Relaxed structures from a DFT study of interstitial C in BP (F-43m)

They can include metastable forms and reference structures, such as a clean host or a free molecule. Learned potentials proposed many of the starting structures, and made any amorphous part.

A periodic cell (B27CP27, charge -1, net moment 1 μB), relaxed in HSE06:
55
Lattice="-6.8043 0 6.8043 0 6.8043 6.8043 -6.8043 6.8043 0" pbc="T T T"
P -6.003 7.599 1.861
B -4.524 2.281 2.261
B -2.267 4.537 2.27
B -6.779 4.58 2.263
B -9.028 6.827 2.26
B -4.446 6.757 2.486
B -6.856 9.156 2.481
P -3.398 3.406 3.411
P -5.642 5.632 3.485
P -7.978 7.964 3.485
B -9.063 4.548 4.528
B -4.526 4.528 4.581
B -6.801 6.807 4.589
B -2.271 6.803 4.552
B -9.08 9.08 4.58
B -4.52 9.091 4.579
B -6.808 11.34 4.552
P -5.68 3.411 5.621
P -10.199 7.93 5.617
P -7.945 5.666 5.691
P -3.391 5.664 5.694
P -5.663 7.947 5.697
P -7.944 10.219 5.695
B -4.611 2.19 6.659
B -9.038 2.263 6.807
B -6.792 4.513 6.817
B -11.344 4.574 6.808
B -9.097 6.817 6.816
B -4.524 6.808 6.826
B -6.802 9.086 6.827
B -9.086 11.33 6.848
C -12.467 7.946 7.047
P -5.666 5.662 7.935
P -7.949 7.943 7.934
P -3.379 7.946 7.934
P -10.274 10.14 7.901
P -5.662 10.232 7.933
P -7.851 12.56 7.893
P -7.904 3.374 7.967
P -10.234 5.707 7.97
B -6.807 6.804 9.068
B -9.088 9.077 9.069
B -11.338 11.326 9.069
P -7.941 10.243 10.149
P -10.171 12.474 10.148
P -7.939 5.672 10.207
P -5.663 7.944 10.178
P -10.163 7.96 10.261
P -12.458 10.248 10.257
B -4.5 6.787 11.278
B -6.82 9.11 11.276
P -7.955 7.967 12.38
P -12.45 12.46 12.385
P -10.183 10.23 12.491
B -6.709 6.909 13.351

A periodic cell (B27CP27, charge +2), relaxed in HSE06:
55
Lattice="-6.8043 0 6.8043 0 6.8043 6.8043 -6.8043 6.8043 0" pbc="T T T"
B -2.294 2.36 0.065
B -4.503 4.504 0.058
B -2.264 0.017 2.268
B -4.517 2.276 2.292
B -6.776 4.488 2.319
P -3.401 3.431 3.406
P -5.683 5.704 3.389
P -7.934 7.954 3.39
B -4.541 0.033 4.547
B -2.276 2.275 4.527
B -6.763 2.368 4.506
B -0.029 4.498 4.508
B -9.071 4.571 4.542
B -4.516 4.599 4.524
B -6.805 6.832 4.534
P -5.657 3.493 5.654
P -7.943 5.711 5.662
P -3.389 5.699 5.687
P -5.667 7.95 5.665
P -10.21 7.964 5.672
P -7.945 10.183 5.665
C -6.775 0.731 6.79
B -4.505 2.368 6.768
B -2.318 4.472 6.791
B -6.806 4.596 6.807
B -9.077 6.834 6.806
B -4.53 6.83 6.81
B -6.801 9.071 6.811
B -6.847 12.924 6.839
P -10.207 5.711 7.933
P -5.667 5.707 7.938
P -7.94 7.952 7.937
P -3.397 7.951 7.936
P -10.216 10.217 7.947
P -7.948 3.497 7.953
P -12.412 8.177 7.957
P -5.664 10.178 7.953
P -8.069 12.268 8.047
B -11.373 6.834 9.044
B -6.848 2.355 9.099
B -9.09 4.593 9.103
B -4.54 4.566 9.073
B -6.802 6.833 9.081
B -9.073 9.082 9.076
P -7.925 5.706 10.211
P -10.204 7.958 10.206
P -5.675 7.959 10.207
P -12.458 10.221 10.197
P -7.955 10.221 10.208
P -10.212 12.498 10.204
B -11.342 9.08 11.345
B -9.033 6.823 11.386
P -7.959 8.152 12.418
P -10.203 10.223 12.449
P -12.372 12.317 12.369

A periodic cell (B27CP27, charge -2), relaxed in HSE06:
55
Lattice="-6.8043 0 6.8043 0 6.8043 6.8043 -6.8043 6.8043 0" pbc="T T T"
P -5.978 7.626 1.801
B -4.524 2.281 2.264
B -6.785 4.577 2.271
B -9.031 6.824 2.27
B -4.466 6.768 2.492
B -6.841 9.137 2.482
P -3.397 3.408 3.412
P -5.644 5.648 3.481
P -7.961 7.963 3.48
B -9.065 4.546 4.534
B -2.275 6.809 4.546
B -6.805 11.334 4.544
B -4.539 4.533 4.564
B -6.805 6.804 4.596
B -9.072 9.069 4.564
B -4.519 9.092 4.582
P -5.665 3.415 5.628
P -10.197 7.944 5.625
P -7.949 5.664 5.703
P -3.394 5.66 5.681
P -5.664 7.945 5.696
P -7.947 10.215 5.68
B -4.606 2.201 6.656
B -9.035 2.256 6.808
B -6.787 4.507 6.819
B -11.353 4.576 6.81
B -9.106 6.826 6.819
B -4.521 6.804 6.824
B -6.807 9.088 6.825
B -9.086 11.329 6.842
C -12.444 7.943 7.009
P -5.665 5.66 7.939
P -7.952 7.946 7.94
P -3.379 7.942 7.938
P -10.271 10.144 7.895
P -5.667 10.23 7.936
P -7.851 12.563 7.899
P -7.891 3.36 7.967
P -10.252 5.723 7.969
B -9.074 4.538 9.064
B -6.809 6.803 9.073
B -9.092 9.079 9.075
B -11.338 11.322 9.074
P -7.943 5.669 10.208
P -5.665 7.944 10.18
P -7.938 10.234 10.159
P -10.18 12.476 10.159
P -10.176 7.952 10.261
P -12.461 10.238 10.257
B -4.506 6.792 11.29
B -6.816 9.105 11.29
P -7.954 7.953 12.393
P -12.463 12.457 12.395
P -10.184 10.23 12.5
B -6.692 6.916 13.362

A periodic cell (B27CP27, net moment 2 μB), relaxed in HSE06:
55
Lattice="-6.8043 0 6.8043 0 6.8043 6.8043 -6.8043 6.8043 0" pbc="T T T"
B -2.193 2.186 0.163
B -4.618 4.612 0.164
B -4.542 2.26 2.287
B -6.811 4.55 2.27
B -9.055 6.795 2.27
P -3.399 3.403 3.395
P -5.671 5.679 3.385
P -7.928 7.935 3.386
B -2.259 2.264 4.522
B -4.539 4.543 4.522
B -6.8 6.807 4.527
P -5.682 3.401 5.632
P -7.989 5.618 5.605
P -3.397 5.683 5.634
P -10.206 7.925 5.632
P -5.592 8.014 5.618
P -7.922 10.209 5.633
B -4.541 2.262 6.763
B -6.828 4.527 6.764
B -2.257 4.543 6.765
B -9.08 6.78 6.765
B -4.514 6.83 6.774
B -6.775 9.092 6.774
P -5.682 5.688 7.855
P -12.476 7.936 7.901
P -7.917 7.925 7.855
P -10.204 10.207 7.873
P -7.935 12.475 7.909
P -7.912 3.406 7.958
P -10.201 5.697 7.959
P -3.384 7.886 7.993
P -5.72 10.222 7.994
B -6.806 2.26 9.05
B -4.552 4.563 8.976
B -6.801 6.805 9.03
B -9.043 9.055 8.976
B -9.064 4.543 9.08
B -11.347 6.802 9.051
P -10.178 7.913 10.088
P -12.497 10.232 10.087
P -7.919 10.194 10.107
P -10.216 12.492 10.108
P -7.922 5.684 10.186
P -5.685 7.922 10.195
B -11.234 9.178 11.064
B -9.119 11.289 11.123
B -9.081 6.824 11.308
B -6.828 9.084 11.314
B -13.586 11.33 11.308
B -11.327 13.583 11.315
C -10.174 10.235 11.49
P -7.962 7.957 12.453
P -12.455 12.45 12.454
P -10.423 9.992 13.111
B -6.806 6.802 13.575

A periodic cell (B27CP27, charge +1, net moment 1 μB), relaxed in DD-RSH-CAM:
55
Lattice="-6.8043 0 6.8043 0 6.8043 6.8043 -6.8043 6.8043 0" pbc="T T T"
B -2.329 2.297 0.031
B -4.468 4.5 0.032
B -4.559 2.283 2.289
B -2.237 4.517 2.289
P -3.399 3.401 3.4
P -5.679 5.681 3.38
P -7.929 7.926 3.38
B -9.062 4.538 4.538
B -4.568 4.518 4.523
B -11.277 6.827 4.511
B -6.803 6.804 4.531
B -2.353 6.785 4.497
B -9.041 9.085 4.523
B -4.545 9.076 4.544
B -6.807 11.395 4.596
P -5.678 3.382 5.676
P -7.924 5.665 5.66
P -3.46 5.659 5.654
P -10.152 7.949 5.657
P -5.684 7.944 5.661
P -7.942 10.223 5.681
B -6.803 4.527 6.806
B -2.359 4.493 6.79
B -9.041 6.803 6.809
B -4.567 6.805 6.808
B -0.676 6.785 6.784
B -11.27 9.102 6.79
B -6.807 9.081 6.806
C -12.851 6.808 6.86
P -7.924 3.385 7.926
P -10.15 5.66 7.949
P -5.684 5.666 7.938
P -7.928 7.944 7.938
P -3.454 7.946 7.944
P -10.217 10.205 7.944
P -5.679 10.216 7.926
P -12.242 7.979 7.978
P -8.157 12.373 8.005
B -13.587 9.035 9.042
B -4.548 4.54 9.081
B -11.269 6.783 9.116
B -6.807 6.804 9.083
B -2.337 6.827 9.108
B -9.066 9.074 9.075
B -6.815 11.36 9.051
P -7.937 5.682 10.217
P -5.678 7.928 10.212
P -10.21 7.953 10.2
P -12.48 10.216 10.213
P -7.931 10.207 10.197
P -10.211 12.47 10.205
B -6.814 9.052 11.357
P -8.139 8.009 12.363
P -10.204 10.21 12.46
P -12.278 12.459 12.454

A periodic cell (B27CP27), relaxed in DD-RSH-CAM:
55
Lattice="-6.8043 0 6.8043 0 6.8043 6.8043 -6.8043 6.8043 0" pbc="T T T"
B -2.233 4.516 2.284
P -3.406 3.405 3.393
P -5.677 5.695 3.357
P -7.931 7.927 3.372
B -2.244 2.28 4.519
B -9.059 4.542 4.535
B -4.579 4.526 4.516
B -11.299 6.817 4.522
B -6.801 6.806 4.522
B -2.35 6.791 4.498
B -4.533 9.078 4.545
B -6.8 11.402 4.614
P -3.463 5.662 5.65
P -5.678 3.376 5.673
P -7.922 5.67 5.658
P -5.686 7.949 5.656
P -10.166 7.954 5.658
P -7.952 10.224 5.681
B -11.259 4.497 6.811
B -6.802 4.524 6.802
B -2.376 4.491 6.795
B -9.045 6.805 6.807
B -4.571 6.807 6.805
B -0.647 6.793 6.759
B -11.288 9.096 6.808
B -6.807 9.087 6.806
B -2.315 9.09 6.824
C -12.844 6.694 6.999
P -7.917 3.374 7.925
P -5.687 5.665 7.939
P -7.93 7.945 7.934
P -3.451 7.947 7.937
P -10.227 10.202 7.944
P -5.675 10.235 7.91
P -10.152 5.664 7.95
P -12.246 7.936 7.973
P -8.174 12.39 7.976
B -13.568 9.027 9.04
B -6.822 11.386 9.02
B -4.551 4.539 9.085
B -11.251 6.808 9.128
B -6.808 6.808 9.084
B -2.344 6.82 9.106
B -9.062 9.081 9.076
B -4.566 9.09 9.081
P -7.934 5.68 10.222
P -5.676 7.931 10.214
P -10.191 7.957 10.207
P -12.48 10.216 10.222
P -7.927 10.222 10.184
P -10.22 12.477 10.211
B -6.821 9.058 11.346
P -8.124 7.993 12.354
P -10.188 10.207 12.461
P -12.293 12.481 12.503

A periodic cell (B27CP27, charge -1, net moment 1 μB), relaxed in DD-RSH-CAM:
55
Lattice="-6.8043 0 6.8043 0 6.8043 6.8043 -6.8043 6.8043 0" pbc="T T T"
P -6.005 7.597 1.859
B -4.524 2.281 2.261
B -2.267 4.537 2.27
B -6.779 4.58 2.264
B -9.028 6.827 2.261
B -4.446 6.756 2.484
B -6.857 9.157 2.479
P -3.398 3.405 3.411
P -5.643 5.632 3.485
P -7.977 7.964 3.485
B -9.063 4.547 4.528
B -4.526 4.529 4.582
B -6.801 6.807 4.589
B -2.271 6.804 4.552
B -9.079 9.079 4.58
B -4.521 9.09 4.579
B -6.808 11.34 4.553
P -5.68 3.411 5.621
P -10.198 7.93 5.617
P -7.945 5.665 5.69
P -3.391 5.665 5.695
P -5.663 7.947 5.697
P -7.944 10.219 5.695
B -4.611 2.19 6.66
B -9.039 2.263 6.808
B -6.792 4.514 6.817
B -11.345 4.573 6.808
B -9.097 6.817 6.816
B -4.524 6.808 6.826
B -6.802 9.086 6.827
B -9.086 11.33 6.849
C -12.467 7.946 7.047
P -5.666 5.662 7.935
P -7.949 7.943 7.934
P -3.379 7.946 7.934
P -10.273 10.141 7.9
P -5.662 10.232 7.933
P -7.851 12.56 7.894
P -7.904 3.374 7.966
P -10.234 5.707 7.968
B -6.807 6.804 9.068
B -9.088 9.078 9.069
B -11.337 11.326 9.069
P -7.941 10.243 10.148
P -10.171 12.474 10.148
P -7.939 5.672 10.207
P -5.664 7.944 10.179
P -10.164 7.96 10.26
P -12.458 10.248 10.255
B -4.5 6.787 11.279
B -6.82 9.111 11.277
P -7.955 7.967 12.38
P -12.45 12.459 12.386
P -10.183 10.23 12.49
B -6.708 6.91 13.352

A periodic cell (B27CP27, charge +2), relaxed in DD-RSH-CAM:
55
Lattice="-6.8043 0 6.8043 0 6.8043 6.8043 -6.8043 6.8043 0" pbc="T T T"
B -2.295 2.36 0.066
B -4.502 4.503 0.06
B -2.263 0.018 2.268
B -4.516 2.276 2.292
B -6.775 4.488 2.32
P -3.401 3.432 3.406
P -5.683 5.704 3.389
P -7.934 7.954 3.39
B -4.541 0.033 4.547
B -2.276 2.276 4.527
B -6.762 2.368 4.506
B -0.029 4.497 4.507
B -9.071 4.571 4.542
B -4.515 4.6 4.524
B -6.805 6.832 4.535
P -5.657 3.494 5.654
P -7.944 5.711 5.661
P -3.388 5.699 5.687
P -5.667 7.95 5.665
P -10.21 7.963 5.672
P -7.944 10.183 5.665
C -6.776 0.73 6.791
B -4.506 2.368 6.768
B -2.318 4.472 6.791
B -6.807 4.596 6.807
B -9.077 6.835 6.807
B -4.53 6.83 6.81
B -6.801 9.071 6.811
B -6.847 12.922 6.839
P -10.207 5.712 7.933
P -5.667 5.707 7.938
P -7.94 7.952 7.937
P -3.398 7.951 7.936
P -10.216 10.216 7.946
P -7.949 3.498 7.953
P -12.414 8.179 7.956
P -5.663 10.177 7.953
P -8.069 12.267 8.048
B -11.375 6.834 9.043
B -6.849 2.356 9.1
B -9.09 4.594 9.104
B -4.54 4.566 9.072
B -6.802 6.833 9.08
B -9.073 9.081 9.076
P -7.925 5.707 10.211
P -10.204 7.958 10.205
P -5.675 7.959 10.206
P -12.457 10.221 10.196
P -7.956 10.22 10.208
P -10.212 12.498 10.204
B -11.342 9.08 11.345
B -9.031 6.823 11.387
P -7.958 8.153 12.419
P -10.202 10.222 12.448
P -12.372 12.316 12.368

A periodic cell (B27CP27, charge -2), relaxed in DD-RSH-CAM:
55
Lattice="-6.8043 0 6.8043 0 6.8043 6.8043 -6.8043 6.8043 0" pbc="T T T"
P -5.981 7.621 1.803
B -4.525 2.279 2.265
B -6.782 4.587 2.266
B -9.024 6.828 2.266
B -4.466 6.766 2.498
B -6.841 9.136 2.488
P -3.398 3.407 3.412
P -5.644 5.646 3.487
P -7.962 7.962 3.485
B -9.064 4.546 4.532
B -2.276 6.808 4.545
B -6.805 11.332 4.545
B -4.535 4.534 4.57
B -6.806 6.803 4.598
B -9.072 9.07 4.569
B -4.518 9.094 4.586
P -5.667 3.412 5.625
P -10.2 7.941 5.624
P -7.952 5.663 5.703
P -3.393 5.665 5.684
P -5.664 7.945 5.695
P -7.945 10.215 5.683
B -4.611 2.197 6.655
B -9.033 2.258 6.81
B -6.787 4.507 6.819
B -11.355 4.575 6.811
B -9.105 6.827 6.821
B -4.524 6.805 6.828
B -6.804 9.087 6.826
B -9.089 11.326 6.843
C -12.445 7.939 7.01
P -5.668 5.659 7.94
P -7.95 7.946 7.939
P -3.378 7.943 7.935
P -10.276 10.139 7.893
P -5.667 10.23 7.937
P -7.852 12.564 7.888
P -7.888 3.36 7.969
P -10.254 5.724 7.967
B -9.076 4.538 9.064
B -6.808 6.804 9.075
B -9.093 9.079 9.074
B -11.336 11.323 9.073
P -7.942 5.667 10.207
P -5.666 7.944 10.184
P -7.937 10.24 10.15
P -10.173 12.477 10.153
P -10.175 7.955 10.263
P -12.459 10.24 10.258
B -4.503 6.789 11.287
B -6.821 9.108 11.288
P -7.955 7.954 12.39
P -12.462 12.458 12.391
P -10.182 10.233 12.501
B -6.692 6.917 13.358

A periodic cell (B27CP27, net moment 2 μB), relaxed in DD-RSH-CAM:
55
Lattice="-6.8043 0 6.8043 0 6.8043 6.8043 -6.8043 6.8043 0" pbc="T T T"
B -2.193 2.186 0.163
B -4.618 4.612 0.164
B -4.542 2.26 2.287
B -6.811 4.55 2.27
B -9.055 6.795 2.27
P -3.399 3.403 3.395
P -5.671 5.679 3.385
P -7.928 7.935 3.386
B -2.259 2.264 4.522
B -4.539 4.543 4.522
B -6.8 6.807 4.527
P -5.682 3.401 5.632
P -7.989 5.618 5.605
P -3.397 5.683 5.634
P -10.206 7.925 5.632
P -5.592 8.014 5.618
P -7.922 10.209 5.633
B -4.541 2.262 6.763
B -6.828 4.527 6.764
B -2.257 4.543 6.765
B -9.08 6.78 6.765
B -4.514 6.83 6.774
B -6.775 9.092 6.774
P -5.682 5.688 7.855
P -12.476 7.936 7.901
P -7.917 7.925 7.855
P -10.204 10.207 7.873
P -7.935 12.475 7.909
P -7.912 3.406 7.958
P -10.201 5.697 7.959
P -3.384 7.886 7.993
P -5.72 10.222 7.994
B -6.806 2.26 9.05
B -4.552 4.563 8.976
B -6.801 6.805 9.03
B -9.043 9.055 8.976
B -9.064 4.543 9.08
B -11.347 6.802 9.051
P -10.178 7.913 10.088
P -12.497 10.232 10.087
P -7.919 10.194 10.107
P -10.216 12.492 10.108
P -7.922 5.684 10.186
P -5.685 7.922 10.195
B -11.234 9.178 11.064
B -9.119 11.289 11.123
B -9.081 6.824 11.308
B -6.828 9.084 11.314
B -13.586 11.33 11.308
B -11.327 13.583 11.315
C -10.174 10.235 11.49
P -7.962 7.957 12.453
P -12.455 12.45 12.454
P -10.423 9.992 13.111
B -6.806 6.802 13.575

A periodic cell (B27CP27, charge -1, atomic moments summing to 0.5 μB), relaxed in r2SCAN:
55
Lattice="-6.8043 0 6.8043 0 6.8043 6.8043 -6.8043 6.8043 0" pbc="T T T"
B -6.731 6.656 0.089
B -4.65 6.542 2.192
B -4.531 2.258 2.278
B -9.048 6.807 2.256
P -3.399 3.407 3.401
P -5.698 5.568 3.416
P -7.904 7.965 3.356
B -4.537 4.55 4.539
B -6.8 6.799 4.51
B -9.063 9.066 4.531
B -4.563 9.062 4.512
B -4.551 0.01 4.561
B -6.807 2.263 4.562
B -0.005 4.564 4.559
P -5.689 3.472 5.617
P -7.968 5.695 5.644
P -5.676 7.934 5.649
P -3.398 5.693 5.656
P -10.235 7.975 5.679
P -7.942 10.22 5.663
B -4.483 2.498 6.692
B -9.053 2.262 6.812
B -6.827 4.578 6.789
B -2.253 4.573 6.803
B -9.109 6.813 6.817
B -4.54 6.814 6.801
B -6.818 9.058 6.793
B -4.521 11.276 6.779
P -7.974 3.454 7.925
P -10.197 5.598 7.914
P -5.681 5.695 7.93
C -12.492 7.051 7.947
P -7.96 7.944 7.929
P -3.393 7.938 7.929
P -5.677 10.174 7.927
P -10.174 10.292 7.91
P -7.94 12.42 7.937
P -12.124 8.678 8.217
B -9.123 9.063 9.049
B -6.875 2.462 9.119
B -9.076 4.552 9.079
B -4.535 4.584 9.082
B -6.821 6.819 9.078
B -6.841 11.263 9.091
P -10.308 7.909 10.114
P -7.955 5.695 10.212
P -5.68 7.942 10.211
P -7.974 10.151 10.204
P -12.501 10.289 10.244
P -10.197 12.504 10.21
B -9.082 11.326 11.334
B -9.082 6.849 11.351
P -10.203 10.159 12.443
P -7.877 7.91 12.536
P -12.462 12.433 12.465
